Relaxed structures from a DFT study of vanadium (V, which isn't a vacancy) on La's site in La2O3 (P-3m1)

They can include metastable forms and reference structures, such as a clean host or a free molecule. Learned potentials proposed many of the starting structures, and made any amorphous part.

A periodic cell (La23O36V, charge -2, atomic moments summing to 3.1 μB), relaxed in r2SCAN:
60
Lattice="7.8705 0 -6.1266 -3.9353 6.8161 -6.1266 3.9353 6.8161 6.1266" pbc="T T T"
O 1.915 5.74 -8.352
O 5.958 5.721 -8.325
La 3.937 4.537 -7.644
La 1.936 7.946 -7.596
La 5.925 7.934 -7.641
O 3.93 9.088 -7.273
O 5.634 3.53 -6.28
O 3.906 6.514 -6.063
O 7.862 6.721 -6.111
O -0.07 6.855 -6.125
O 6.17 10.407 -6.061
La 5.864 5.625 -4.653
La 3.924 9.109 -4.747
La 6.012 12.556 -4.652
La 4.052 2.256 -4.608
La -1.969 5.718 -4.625
La 1.973 5.668 -4.625
La 7.883 9.108 -4.647
La -0.108 9.166 -4.63
O 1.959 7.991 -4.068
O 5.868 7.966 -4.076
O 3.968 11.366 -4.08
V 8.007 2.354 -3.997
O 7.771 4.359 -3.962
O -0.011 4.519 -3.975
O -2.168 7.971 -3.98
O 6.228 1.328 -3.923
O 3.911 4.494 -3.911
O 7.93 11.367 -3.921
O 3.972 2.202 -2.208
O 0.008 2.267 -2.178
O 1.922 5.727 -2.22
O 5.963 5.73 -2.194
O 9.755 5.718 -2.218
O 0 9.019 -2.204
O 7.862 9.034 -2.247
O 3.934 9.105 -2.239
O 2.026 12.525 -2.232
La 1.99 7.962 -1.567
La 5.893 7.984 -1.571
La 3.933 11.362 -1.583
La 1.954 1.152 -1.483
La 0.002 4.515 -1.476
La 3.931 4.554 -1.503
La 7.885 4.579 -1.497
La 9.861 7.975 -1.499
La -0.011 11.374 -1.533
O 2.204 3.563 -0.164
O 0.005 13.343 -0.159
O 3.975 6.874 -0.081
O 1.99 10.201 -0.06
O 5.875 10.233 -0.083
O 8.001 6.901 0.031
O 5.641 3.567 0.063
La 1.883 5.597 1.523
La 5.889 5.698 1.486
La 3.945 9.078 1.483
O 1.993 7.927 2.127
O 5.93 7.995 2.142
O 3.919 4.623 2.191

A periodic cell (La23O36V, charge -2, atomic moments summing to 3.2 μB), relaxed in r2SCAN:
60
Lattice="7.8705 0 -6.1266 -3.9353 6.8161 -6.1266 3.9353 6.8161 6.1266" pbc="T T T"
O 1.933 5.697 -8.367
O 5.997 5.732 -8.299
La 3.971 4.574 -7.669
La 1.982 7.939 -7.685
La 5.966 7.975 -7.667
O 3.963 9.121 -7.697
O 5.671 3.543 -6.293
O 3.883 6.649 -6.124
O -0.006 6.826 -6.134
O 6.11 10.341 -6.068
La 3.946 9.113 -4.782
La 5.92 5.619 -4.654
V 7.918 1.391 -4.586
La 3.994 2.279 -4.631
La -1.9 5.713 -4.583
La 1.988 5.706 -4.644
La 7.891 9.091 -4.644
La -0.002 9.197 -4.645
La 5.966 12.497 -4.648
O 1.989 8.012 -4.056
O 5.883 7.954 -4.096
O 3.952 11.357 -4.054
O 5.956 1.231 -3.981
O 3.926 4.533 -3.955
O -1.93 8.067 -3.953
O 7.96 11.337 -3.958
O 0.04 4.538 -3.922
O 7.894 4.593 -3.928
O 3.946 9.111 -2.291
O 3.978 2.256 -2.189
O 5.929 5.735 -2.217
O 1.965 5.755 -2.223
O 0.046 9.128 -2.181
O 7.86 9.062 -2.23
O 2.019 12.556 -2.195
O 0.033 2.289 -2.145
O 9.871 5.744 -2.121
La 7.892 4.617 -1.576
La 2.01 7.987 -1.565
La 5.889 7.992 -1.584
La 3.941 11.359 -1.562
La 2 1.189 -1.466
La 3.941 4.571 -1.529
La 9.858 8.032 -1.46
La 0.044 11.419 -1.485
La 0.061 4.536 -1.442
O 2.216 3.615 -0.145
O 2.056 10.238 -0.053
O 5.846 10.232 -0.074
O 0.063 6.818 -0.021
O 3.995 6.909 -0.049
O 7.895 6.885 -0.004
O 0.068 13.543 0.011
O 5.759 3.573 0.056
La 1.954 5.671 1.539
La 5.919 5.722 1.49
La 3.964 9.105 1.509
O 3.954 4.623 2.229
O 2.007 7.974 2.181
O 5.927 8.006 2.179

A periodic cell (La47O72V, charge -4, atomic moments summing to 3.1 μB), relaxed in r2SCAN:
120
Lattice="-11.8058 -6.8161 0 0 -13.6322 0 -7.8705 0 12.2532" pbc="T T T"
O -9.623 -16.916 0.026
O -3.838 -13.588 0.044
O -0.027 -6.74 -0.001
V -10.91 -17.61 1.525
La -9.777 -14.773 1.542
La -5.79 -14.701 1.506
La -11.8 -11.368 1.506
La -7.835 -11.326 1.498
La -3.808 -11.314 1.536
La -9.878 -7.942 1.49
La -5.917 -7.913 1.5
La -1.993 -7.947 1.501
La -7.847 -4.458 1.537
La -3.911 -4.517 1.498
La -1.893 -1.035 1.539
O -9.879 -5.709 1.993
O -11.879 -15.876 2.071
O -7.7 -15.787 2.129
O -9.802 -12.435 2.16
O -5.859 -12.435 2.159
O -11.804 -9.11 2.204
O -7.883 -9.064 2.157
O -3.964 -9.049 2.197
O -5.855 -5.661 2.169
O -1.962 -5.664 2.179
O -3.873 -2.254 2.178
O -1.969 -12.481 2.305
O -9.848 -7.883 3.928
O -5.927 -7.931 3.948
O -13.747 -14.764 3.952
O -5.85 -14.722 3.964
O -9.805 -14.613 3.962
O -11.801 -11.365 3.964
O -7.835 -11.302 3.954
O -3.959 -11.312 3.993
O -13.762 -7.965 4.005
O -7.752 -4.575 3.956
O -3.899 -4.531 3.961
La -11.706 -15.911 4.488
La -7.902 -15.909 4.549
La -9.84 -5.541 4.459
La -13.859 -19.337 4.646
La -13.748 -12.504 4.62
La -5.903 -12.473 4.619
La -9.808 -12.418 4.622
La -11.787 -9.075 4.643
La -7.891 -9.019 4.611
La -3.936 -9.048 4.646
La -5.854 -5.682 4.628
La -3.931 -2.272 4.625
O -11.893 -18.188 4.915
O -15.717 -13.631 6.108
O -11.785 -13.575 6.15
O -7.836 -13.564 6.131
O -3.957 -13.616 6.114
O -13.775 -10.239 6.142
O -9.825 -10.164 6.09
O -7.817 -6.827 6.145
O -5.856 -3.42 6.123
O -9.601 -3.265 6.147
O -5.906 -10.158 6.182
O -14.073 -16.877 6.278
O -11.842 -7.094 6.255
La -11.82 -4.539 7.486
La -13.792 -14.789 7.627
La -9.819 -14.747 7.596
La -15.74 -11.34 7.637
La -13.737 -7.952 7.629
La -9.862 -7.939 7.626
La -7.866 -4.506 7.583
La -5.888 -1.077 7.648
La -15.759 -18.102 7.686
La -11.803 -11.398 7.66
La -7.848 -11.331 7.666
La -5.955 -7.944 7.7
O -11.8 -15.927 8.212
O -13.769 -5.642 8.237
O -9.862 -5.643 8.205
O -13.794 -12.491 8.301
O -9.809 -12.466 8.299
O -5.909 -12.463 8.335
O -15.748 -9.076 8.284
O -11.8 -9.146 8.328
O -7.892 -9.08 8.347
O -5.885 -5.668 8.297
O -7.824 -2.228 8.288
O -15.789 -15.835 8.409
O -9.876 -14.749 10.013
O -13.791 -7.903 10.042
O -7.878 -4.565 10.018
O -11.808 -4.534 10.042
O -15.737 -18.155 10.134
O -13.725 -14.756 10.099
O -11.808 -11.424 10.072
O -15.743 -11.335 10.072
O -7.868 -11.344 10.072
O -17.679 -7.899 10.095
O -9.836 -7.909 10.072
O -17.763 -14.74 10.158
La -11.775 -15.922 10.701
La -13.78 -12.477 10.742
La -11.816 -9.101 10.737
La -15.735 -9.046 10.733
La -13.768 -5.654 10.728
La -9.843 -5.656 10.697
La -7.878 -2.255 10.714
La -15.745 -15.863 10.803
La -17.726 -12.472 10.75
La -9.788 -12.48 10.821
La -17.75 -19.275 10.886
La -7.919 -9.11 10.87
O -10.163 -10.077 12.125
O -7.947 -0.34 12.118
O -15.69 -13.562 12.223
O -17.72 -10.234 12.222
O -13.819 -10.176 12.205
O -15.68 -6.831 12.235
O -11.83 -6.768 12.243
O -13.688 -3.388 12.246
O -9.84 -3.449 12.198

A periodic cell (La23O36V, charge -4, atomic moments summing to 3.2 μB), relaxed in r2SCAN:
60
Lattice="7.8705 0 -6.1266 -3.9353 6.8161 -6.1266 3.9353 6.8161 6.1266" pbc="T T T"
O 3.877 8.996 -8.476
O 1.953 5.665 -8.337
O 5.878 5.685 -8.302
La 5.908 8.019 -7.772
La 3.902 4.512 -7.665
La 1.949 7.947 -7.717
O 5.584 3.507 -6.29
O -0.016 6.664 -6.155
O 5.887 10.147 -6.226
O 2.059 10.166 -6.188
O 3.844 6.83 -6.136
La 7.895 9.027 -4.682
La 5.941 12.516 -4.662
La 3.896 2.242 -4.599
La -1.987 5.61 -4.635
La 1.93 5.684 -4.559
La 5.782 5.678 -4.62
La 3.893 9.018 -4.646
La -0.061 9.152 -4.632
V 8.712 2.747 -4.183
O 7.723 4.557 -4.12
O -1.963 7.834 -4.129
O 5.692 1.03 -3.965
O 1.876 7.951 -3.992
O 5.938 7.962 -4.027
O 3.972 11.349 -4.031
O 7.854 11.297 -3.975
O -0.024 4.502 -3.87
O 3.865 4.456 -3.921
O 5.947 5.604 -2.185
O 9.752 5.807 -2.162
O 0.116 9.019 -2.165
O 7.823 9.045 -2.228
O 3.925 9.158 -2.223
O 1.987 12.491 -2.202
O -0.032 2.258 -2.075
O 1.855 5.588 -2.091
O 3.852 2.267 -2.046
La 7.904 4.422 -1.636
La 5.841 7.893 -1.595
La -0.102 11.34 -1.632
La 3.918 4.586 -1.516
La 2.036 7.886 -1.545
La 3.932 11.371 -1.531
La 1.877 1.084 -1.378
La -0.088 4.509 -1.35
La 9.782 7.996 -1.43
O -0.02 13.294 -0.15
O 0.014 6.839 0.004
O 3.995 6.864 -0.042
O 7.78 6.885 -0.012
O 2.052 10.164 0.048
O 5.825 10.224 0.009
O 1.952 3.446 0.101
La 1.925 5.621 1.536
La 5.984 5.72 1.473
La 3.925 9.091 1.545
O 4.047 4.639 2.06
O 1.98 7.97 2.204
O 5.864 7.954 2.25

A periodic cell (La23O36V, charge -3, atomic moments summing to 3.7 μB), relaxed in r2SCAN:
60
Lattice="7.8705 0 -6.1266 -3.9353 6.8161 -6.1266 3.9353 6.8161 6.1266" pbc="T T T"
O 1.917 5.654 -8.322
O 5.935 5.74 -8.288
La 5.941 8.029 -7.718
La 3.929 4.545 -7.638
La 1.869 7.893 -7.64
O 3.857 9.037 -7.385
O 5.549 3.51 -6.239
O -0.025 6.795 -6.124
O 6.132 10.297 -6.09
O 3.869 6.497 -6.015
La 3.947 9.09 -4.793
V 8.705 2.769 -4.662
La 3.983 2.262 -4.554
La 5.829 5.621 -4.647
La -1.976 5.717 -4.61
La 1.969 5.665 -4.611
La 7.878 9.099 -4.635
La 0.026 9.183 -4.626
La 5.982 12.544 -4.64
O 5.875 7.938 -4.067
O 2.004 7.978 -4.059
O 3.972 11.336 -4.07
O 7.801 4.508 -3.995
O -2.04 7.951 -3.996
O 5.869 1.126 -3.857
O -0.03 4.55 -3.931
O 3.9 4.505 -3.851
O 7.923 11.361 -3.928
O 3.962 9.082 -2.252
O 0.004 2.315 -2.188
O 1.932 5.71 -2.182
O 5.912 5.699 -2.193
O 9.768 5.81 -2.167
O 0.093 9.049 -2.232
O 7.839 9.045 -2.221
O 2.027 12.514 -2.202
O 3.882 2.261 -2.077
La 7.905 4.544 -1.588
La 5.909 7.957 -1.564
La 3.917 11.324 -1.562
La 3.918 4.563 -1.456
La 2.016 7.96 -1.545
La -0.044 11.384 -1.541
La 1.888 1.128 -1.422
La -0.007 4.552 -1.433
La 9.872 8.046 -1.4
O -0.015 13.323 -0.135
O 2.099 3.595 0.015
O 0.078 6.843 0.012
O 3.946 6.885 -0.047
O 7.883 6.893 0.021
O 2.03 10.172 -0.047
O 5.827 10.228 -0.018
O 5.679 3.586 0.107
La 5.934 5.709 1.496
La 3.951 9.119 1.513
La 1.954 5.753 1.56
O 3.957 4.67 2.187
O 1.998 8.014 2.206
O 5.897 7.985 2.198

A periodic cell (La47O72V, charge -1, atomic moments summing to 2.6 μB), relaxed in r2SCAN:
120
Lattice="-11.8058 -6.8161 0 0 -13.6322 0 -7.8705 0 12.2532" pbc="T T T"
O -5.91 -17.038 0.002
O -11.812 -13.632 0.023
O -9.84 -10.237 0
O -7.881 -6.824 0.031
O -9.895 -17.068 0.101
La -9.812 -14.763 1.504
La -5.87 -14.752 1.508
La -11.805 -11.367 1.511
La -7.862 -11.344 1.501
La -3.883 -11.331 1.504
La -5.922 -7.951 1.511
La -1.97 -7.985 1.504
La -9.869 -7.933 1.506
La -7.857 -4.527 1.511
La -3.921 -4.545 1.504
La -1.924 -1.091 1.51
V -11.205 -17.824 1.837
O -11.782 -15.958 2.122
O -2.034 -12.526 2.128
O -9.882 -5.63 2.123
O -7.838 -15.888 2.17
O -9.83 -12.489 2.17
O -5.885 -12.48 2.157
O -11.798 -9.104 2.204
O -7.894 -9.079 2.179
O -3.951 -9.06 2.202
O -5.897 -5.677 2.172
O -1.968 -5.691 2.174
O -3.911 -2.267 2.164
O -11.76 -18.142 3.868
O -9.832 -14.76 3.943
O -13.752 -14.776 3.952
O -5.893 -14.762 3.96
O -11.802 -11.367 3.965
O -7.86 -11.354 3.95
O -3.93 -11.334 3.966
O -13.758 -7.943 3.979
O -9.846 -7.924 3.958
O -5.92 -7.947 3.966
O -7.87 -4.549 3.951
O -3.932 -4.543 3.959
La -13.728 -19.27 4.509
La -11.793 -15.907 4.614
La -7.868 -15.903 4.616
La -13.767 -12.499 4.612
La -9.825 -12.492 4.615
La -5.89 -12.484 4.606
La -11.803 -9.092 4.63
La -7.884 -9.084 4.617
La -3.937 -9.071 4.625
La -9.853 -5.661 4.619
La -5.9 -5.678 4.619
La -3.921 -2.268 4.608
O -13.735 -17.027 6.105
O -9.859 -17.042 6.098
O -11.796 -13.628 6.13
O -7.879 -13.625 6.115
O -3.971 -13.621 6.149
O -13.778 -10.23 6.107
O -9.828 -10.226 6.11
O -5.91 -10.223 6.14
O -11.8 -6.752 6.106
O -7.873 -6.828 6.147
O -3.928 -6.828 6.112
O -5.914 -3.426 6.114
La -15.776 -18.197 7.646
La -13.783 -14.775 7.632
La -9.852 -14.752 7.645
La -15.746 -11.368 7.626
La -11.808 -11.366 7.643
La -13.791 -7.929 7.608
La -9.829 -7.941 7.644
La -7.87 -4.552 7.632
La -11.83 -4.543 7.632
La -5.905 -1.124 7.637
La -7.883 -11.363 7.657
La -5.931 -7.979 7.661
O -11.817 -9.077 8.247
O -15.751 -15.917 8.3
O -11.817 -15.899 8.292
O -13.781 -12.505 8.284
O -9.843 -12.489 8.316
O -5.932 -12.491 8.323
O -15.739 -9.1 8.262
O -7.885 -9.106 8.322
O -13.803 -5.663 8.301
O -9.85 -5.66 8.277
O -5.899 -5.706 8.29
O -7.882 -2.274 8.265
O -13.814 -7.924 10.049
O -9.834 -7.923 10.049
O -15.789 -18.182 10.128
O -17.733 -14.801 10.124
O -13.796 -14.777 10.076
O -9.87 -14.758 10.069
O -15.75 -11.369 10.068
O -11.822 -11.377 10.068
O -7.904 -11.371 10.113
O -17.688 -7.954 10.053
O -7.864 -4.584 10.06
O -11.828 -4.544 10.076
La -15.747 -15.91 10.745
La -11.81 -15.9 10.744
La -17.716 -12.512 10.74
La -13.775 -12.5 10.74
La -15.748 -9.091 10.73
La -11.811 -9.077 10.72
La -13.797 -5.677 10.742
La -9.85 -5.673 10.737
La -7.873 -2.269 10.728
La -17.782 -19.329 10.83
La -9.841 -12.495 10.814
La -7.927 -9.13 10.833
O -10.064 -10.038 12.122
O -7.849 -0.269 12.117
O -11.831 -13.646 12.21
O -13.82 -10.194 12.239
O -11.819 -6.805 12.248
O -9.843 -3.454 12.23
O -15.744 -13.634 12.252

A periodic cell (La47O72V, charge -1, atomic moments summing to 2.6 μB), relaxed in r2SCAN:
120
Lattice="-11.8058 -6.8161 0 0 -13.6322 0 -7.8705 0 12.2532" pbc="T T T"
O -11.817 -13.708 0.036
O -3.84 -13.589 0.045
O -7.941 -6.784 0.043
O -3.954 -6.816 0
La -9.865 -14.859 1.523
La -5.886 -14.768 1.507
La -11.807 -11.376 1.508
La -7.867 -11.374 1.496
La -3.841 -11.353 1.514
La -1.96 -8.011 1.508
La -9.88 -7.918 1.513
La -5.912 -7.949 1.507
La -7.965 -4.533 1.523
La -3.944 -4.545 1.501
La -1.908 -1.069 1.513
O -5.87 -12.487 2.148
V -11.712 -18.123 2.168
O -11.839 -16.086 2.162
O -7.844 -15.896 2.195
O -9.838 -12.536 2.152
O -1.752 -12.376 2.177
O -11.804 -9.112 2.204
O -7.888 -9.088 2.154
O -3.952 -9.084 2.199
O -5.934 -5.668 2.155
O -1.971 -5.7 2.158
O -10.016 -5.627 2.167
O -3.904 -2.261 2.152
O -7.865 -11.369 3.932
O -3.94 -4.546 3.937
O -13.757 -14.779 3.957
O -9.854 -14.785 3.957
O -5.888 -14.765 3.951
O -11.802 -11.383 3.954
O -3.913 -11.367 3.954
O -13.765 -7.932 3.956
O -9.837 -7.942 3.961
O -5.918 -7.949 3.95
O -7.893 -4.563 3.958
O -11.811 -18.18 4.193
La -7.862 -15.909 4.624
La -13.779 -12.502 4.602
La -9.827 -12.507 4.597
La -5.894 -12.493 4.597
La -11.806 -9.103 4.629
La -7.876 -9.1 4.601
La -3.941 -9.083 4.626
La -5.908 -5.679 4.6
La -3.923 -2.274 4.598
La -13.787 -19.322 4.651
La -11.807 -15.884 4.665
La -9.823 -5.698 4.665
O -11.799 -13.642 6.127
O -7.867 -13.633 6.105
O -3.941 -13.631 6.129
O -13.779 -10.227 6.091
O -9.829 -10.236 6.105
O -5.904 -10.231 6.107
O -7.875 -6.827 6.128
O -3.933 -6.817 6.098
O -5.905 -3.421 6.099
O -13.819 -17.009 6.152
O -11.804 -6.87 6.152
O -9.79 -3.387 6.154
La -13.779 -14.777 7.648
La -9.828 -14.773 7.648
La -15.743 -11.367 7.621
La -11.794 -11.387 7.639
La -7.87 -11.365 7.646
La -13.768 -7.956 7.644
La -9.839 -7.968 7.649
La -5.924 -7.956 7.647
La -11.805 -4.549 7.623
La -7.868 -4.543 7.645
La -5.889 -1.123 7.641
La -15.75 -18.175 7.651
O -15.754 -15.896 8.295
O -11.808 -15.92 8.275
O -13.783 -12.497 8.279
O -9.819 -12.496 8.305
O -5.918 -12.489 8.31
O -15.737 -9.105 8.277
O -11.811 -9.113 8.283
O -7.873 -9.113 8.309
O -13.766 -5.677 8.275
O -9.846 -5.68 8.273
O -5.893 -5.682 8.281
O -7.851 -2.273 8.287
O -15.737 -18.202 10.065
O -17.74 -14.756 10.068
O -13.732 -14.752 10.091
O -9.859 -14.768 10.054
O -15.74 -11.364 10.076
O -11.808 -11.403 10.056
O -7.872 -11.367 10.122
O -17.677 -7.944 10.061
O -13.811 -7.928 10.083
O -9.825 -7.938 10.057
O -7.869 -4.599 10.079
O -11.806 -4.549 10.071
La -11.786 -15.914 10.741
La -17.699 -12.514 10.746
La -13.77 -12.485 10.74
La -15.752 -9.092 10.738
La -11.803 -9.106 10.744
La -13.781 -5.667 10.745
La -9.845 -5.695 10.74
La -7.866 -2.273 10.746
La -17.726 -19.308 10.802
La -15.753 -15.908 10.752
La -9.818 -12.498 10.799
La -7.881 -9.116 10.802
O -17.511 -16.933 12.137
O -10.064 -10.093 12.136
O -7.876 -0.269 12.137
O -15.725 -13.634 12.242
O -17.711 -10.245 12.244
O -13.783 -10.22 12.233
O -13.758 -3.403 12.243
O -9.825 -3.426 12.234

A periodic cell (La23O36V, charge +2), relaxed in HSE06:
60
Lattice="7.8705 0 -6.1266 -3.9353 6.8161 -6.1266 3.9353 6.8161 6.1266" pbc="T T T"
O 5.913 5.839 -8.464
O 1.908 5.83 -8.321
O 3.938 9.086 -8.202
La 3.936 4.579 -7.644
La 5.951 7.869 -7.408
La 1.874 7.955 -7.411
O 5.668 3.757 -6.268
O 7.683 13.251 -6.27
O 2.048 3.446 -6.12
O 7.759 6.682 -6.089
O 3.998 6.824 -6.113
O -0.059 6.981 -6.089
O 1.946 10.163 -6.113
O 5.865 10.271 -6.112
La 3.945 2.364 -4.708
La -2.052 5.645 -4.706
La 5.892 5.618 -4.609
La -0.046 9.128 -4.611
La 5.965 12.515 -4.608
La 1.937 5.655 -4.546
La 3.937 9.087 -4.542
La 7.912 9.072 -4.546
O -2.51 8.231 -4.154
O 6.415 1.466 -4.149
O 7.901 3.933 -4.149
O -0.068 4.545 -4.016
O 5.905 7.944 -3.961
O 1.963 7.957 -3.961
O 3.945 11.363 -3.962
O 3.916 4.566 -3.925
O 7.864 11.33 -3.924
V 7.871 2.27 -3.801
O 4.068 2.186 -2.339
O 9.697 5.607 -2.339
O 0 2.273 -2.177
O 1.905 5.684 -2.161
O 6.067 5.657 -2.194
O -0.1 8.958 -2.197
O 7.903 9.031 -2.162
O 2.003 12.55 -2.16
O 3.938 9.089 -2.119
La 1.951 7.935 -1.551
La 3.929 11.385 -1.551
La 2.017 1.231 -1.539
La -0.105 4.539 -1.536
La 3.97 4.528 -1.517
La 5.932 7.945 -1.549
La 9.898 7.861 -1.538
La -0.031 11.339 -1.52
La 7.921 4.623 -1.284
O 2.391 3.438 -0.142
O 3.931 6.73 0.007
O 8.047 6.783 0.038
O 1.895 10.275 0.004
La 2.042 5.622 1.418
La 3.936 9.091 1.486
La 5.898 5.721 1.582
O 2.005 7.891 2.109
O 5.935 8.011 2.11
O 3.967 4.549 2.201

A periodic cell (La23O36V, charge +1, net moment 1 μB), relaxed in HSE06:
60
Lattice="7.8705 0 -6.1266 -3.9353 6.8161 -6.1266 3.9353 6.8161 6.1266" pbc="T T T"
O 5.913 5.78 -8.415
O 1.909 5.799 -8.314
O 3.919 9.088 -8.173
La 3.933 4.562 -7.644
La 5.905 7.898 -7.523
La 1.905 7.967 -7.477
O 5.677 3.678 -6.26
O 7.742 13.299 -6.264
O 2.037 3.434 -6.128
O 7.791 6.656 -6.074
O 3.979 6.81 -6.119
O -0.076 6.968 -6.091
O 1.941 10.193 -6.13
O 5.873 10.279 -6.117
La 3.963 2.334 -4.686
La -2.047 5.707 -4.665
La 5.908 5.611 -4.625
La 1.95 5.665 -4.568
La -0.09 9.114 -4.6
La 3.931 9.089 -4.569
La 7.896 9.075 -4.578
La 5.958 12.519 -4.617
O 6.344 1.386 -4.053
O 7.928 4.047 -4.043
O -0.053 4.553 -4.015
O 5.898 7.94 -3.973
O 1.951 7.964 -3.971
O -2.377 8.178 -4.008
O 3.945 11.361 -3.966
V 7.838 2.277 -3.875
O 3.923 4.558 -3.931
O 7.865 11.336 -3.933
O 4.035 2.199 -2.313
O 9.743 5.641 -2.297
O 0.001 2.275 -2.181
O 1.922 5.687 -2.18
O 6.046 5.67 -2.2
O -0.068 8.981 -2.166
O 7.889 9.039 -2.184
O 1.999 12.541 -2.183
O 3.938 9.088 -2.142
La 5.922 7.945 -1.552
La 2.005 1.21 -1.535
La -0.071 4.54 -1.531
La 3.964 4.529 -1.517
La 1.96 7.936 -1.546
La 9.882 7.89 -1.532
La -0.009 11.351 -1.511
La 3.922 11.381 -1.544
La 7.919 4.582 -1.378
O 2.33 3.455 -0.153
O 3.944 6.742 -0.016
O 8.044 6.817 0.048
O 1.919 10.26 -0.018
La 2.004 5.616 1.452
La 3.934 9.096 1.487
La 5.898 5.706 1.552
O 1.995 7.907 2.106
O 5.926 7.999 2.112
O 3.956 4.546 2.199

A periodic cell (La23O36V, net moment 2 μB), relaxed in HSE06:
60
Lattice="7.8705 0 -6.1266 -3.9353 6.8161 -6.1266 3.9353 6.8161 6.1266" pbc="T T T"
O 5.929 5.759 -8.378
O 1.913 5.767 -8.313
O 3.937 9.088 -8.103
La 3.94 4.553 -7.639
La 5.903 7.917 -7.562
La 1.94 7.973 -7.562
O 5.683 3.608 -6.277
O 1.984 3.427 -6.167
O 7.838 6.675 -6.074
O 3.966 6.758 -6.114
O -0.103 6.915 -6.073
O 5.938 10.276 -6.118
La 4.004 2.288 -4.639
La 5.921 5.6 -4.617
La -2.017 5.728 -4.637
La 1.961 5.668 -4.592
La -0.074 9.113 -4.618
La 3.937 9.088 -4.603
La 7.885 9.085 -4.591
La 5.963 12.551 -4.618
O 6.222 1.331 -3.988
O 7.882 4.17 -3.988
O -0.034 4.543 -3.996
O 5.897 7.934 -3.993
O 1.958 7.966 -3.995
O -2.293 8.13 -3.991
O 3.955 11.363 -3.993
V 7.873 2.271 -3.943
O 3.929 4.539 -3.934
O 7.876 11.354 -3.935
O 3.992 2.21 -2.252
O 9.759 5.66 -2.251
O 0.001 2.271 -2.169
O 1.934 5.7 -2.202
O 6.006 5.686 -2.184
O -0.045 8.998 -2.187
O 7.873 9.05 -2.201
O 3.936 9.09 -2.191
O 2 12.518 -2.202
La 1.977 1.17 -1.511
La -0.032 4.534 -1.513
La 3.942 4.535 -1.511
La 1.971 7.944 -1.549
La 9.864 7.926 -1.513
La 5.912 7.959 -1.547
La -0.009 11.357 -1.511
La 3.927 11.366 -1.546
La 7.902 4.559 -1.436
O -0.061 13.339 -0.151
O 2.251 3.5 -0.15
O 5.841 3.411 0.009
O 3.947 6.793 -0.04
O 1.945 10.226 -0.04
O 8.01 6.857 0.053
La 1.95 5.611 1.489
La 5.9 5.694 1.535
La 3.937 9.087 1.497
O 1.987 7.918 2.13
O 5.923 7.982 2.132
O 3.938 4.551 2.192

A periodic cell (La23O36V, charge -1, net moment 3 μB), relaxed in HSE06:
60
Lattice="7.8705 0 -6.1266 -3.9353 6.8161 -6.1266 3.9353 6.8161 6.1266" pbc="T T T"
O 1.926 5.738 -8.325
O 5.947 5.749 -8.338
La 3.95 4.548 -7.624
La 5.918 7.943 -7.625
La 1.952 7.962 -7.624
O 3.94 9.096 -7.429
O 5.731 3.521 -6.238
O 3.954 6.544 -6.054
O 7.862 6.699 -6.086
O -0.096 6.894 -6.084
O 6.142 10.387 -6.056
La 3.94 9.098 -4.724
La 4.022 2.254 -4.607
La 5.896 5.601 -4.623
La 1.99 5.666 -4.617
La -1.981 5.77 -4.608
La -0.066 9.148 -4.624
La 7.885 9.124 -4.617
La 5.988 12.541 -4.624
V 7.877 2.282 -4.511
O -0.018 4.549 -3.987
O 1.98 7.982 -4.047
O 5.885 7.956 -4.049
O 3.954 11.351 -4.048
O 6.183 1.303 -3.937
O 7.874 4.236 -3.936
O 3.927 4.496 -3.909
O -2.236 8.119 -3.937
O 7.929 11.385 -3.91
O 3.971 2.217 -2.21
O 0.005 2.28 -2.192
O 1.941 5.718 -2.212
O 5.971 5.705 -2.197
O 9.77 5.694 -2.21
O -0.013 9.032 -2.198
O 3.939 9.099 -2.234
O 7.865 9.056 -2.214
O 2.013 12.517 -2.215
La 1.993 7.963 -1.573
La 5.894 7.978 -1.573
La 3.933 11.351 -1.572
La 1.959 1.156 -1.509
La 0 4.534 -1.509
La 3.93 4.546 -1.498
La 7.886 4.569 -1.496
La 9.86 7.967 -1.511
La 0.003 11.38 -1.498
O 2.146 3.518 -0.109
O 3.953 6.837 -0.063
O 1.979 10.219 -0.064
O 5.892 10.237 -0.066
O 0.008 13.436 -0.113
O 7.987 6.88 0.04
O 5.657 3.543 0.073
La 1.91 5.631 1.521
La 5.879 5.685 1.508
La 3.94 9.095 1.495
O 1.985 7.942 2.138
O 5.918 7.983 2.14
O 3.899 4.59 2.217

A periodic cell (La23O36V, charge -2, net moment 4 μB), relaxed in HSE06:
60
Lattice="7.8705 0 -6.1266 -3.9353 6.8161 -6.1266 3.9353 6.8161 6.1266" pbc="T T T"
O 3.939 9.084 -8.405
O 1.952 5.663 -8.336
O 5.893 5.687 -8.314
La 1.988 7.946 -7.766
La 3.924 4.516 -7.666
La 5.899 7.972 -7.732
O 5.612 3.53 -6.284
O 3.903 6.838 -6.167
O 5.891 10.139 -6.19
O 2.022 10.192 -6.168
O -0.006 6.678 -6.122
La 3.915 9.062 -4.669
La 3.911 2.264 -4.586
La -1.997 5.644 -4.628
La 5.83 5.638 -4.638
La 1.884 5.66 -4.609
La 7.847 9.028 -4.632
La -0.006 9.102 -4.633
La 5.932 12.507 -4.644
V 8.697 2.755 -4.192
O -1.925 7.869 -4.074
O 5.705 1.039 -3.987
O 7.788 4.621 -4.043
O 1.958 7.912 -3.976
O 5.868 7.91 -3.98
O 3.955 11.342 -4.012
O 7.857 11.3 -3.97
O -0.031 4.494 -3.899
O 3.859 4.535 -3.921
O 5.843 5.644 -2.182
O 9.783 5.713 -2.181
O 0.039 9.048 -2.225
O 7.819 9.034 -2.206
O 3.917 9.073 -2.23
O 1.995 12.475 -2.206
O -0.034 2.25 -2.097
O 3.877 2.257 -2.089
O 1.911 5.647 -2.131
La 7.843 4.509 -1.595
La -0.041 11.353 -1.571
La 3.885 4.525 -1.495
La 1.962 7.935 -1.526
La 5.867 7.922 -1.542
La 3.94 11.341 -1.548
La 1.887 1.078 -1.42
La -0.064 4.508 -1.423
La 9.797 7.963 -1.448
O 0.005 13.311 -0.172
O 7.78 6.827 -0.049
O -0.003 6.862 -0.019
O 3.924 6.851 -0.032
O 1.985 10.148 -0.012
O 5.815 10.216 -0.012
O 1.975 3.437 0.071
La 1.956 5.665 1.531
La 5.95 5.703 1.502
La 3.907 9.073 1.542
O 3.996 4.588 2.112
O 1.959 7.953 2.207
O 5.863 7.952 2.212
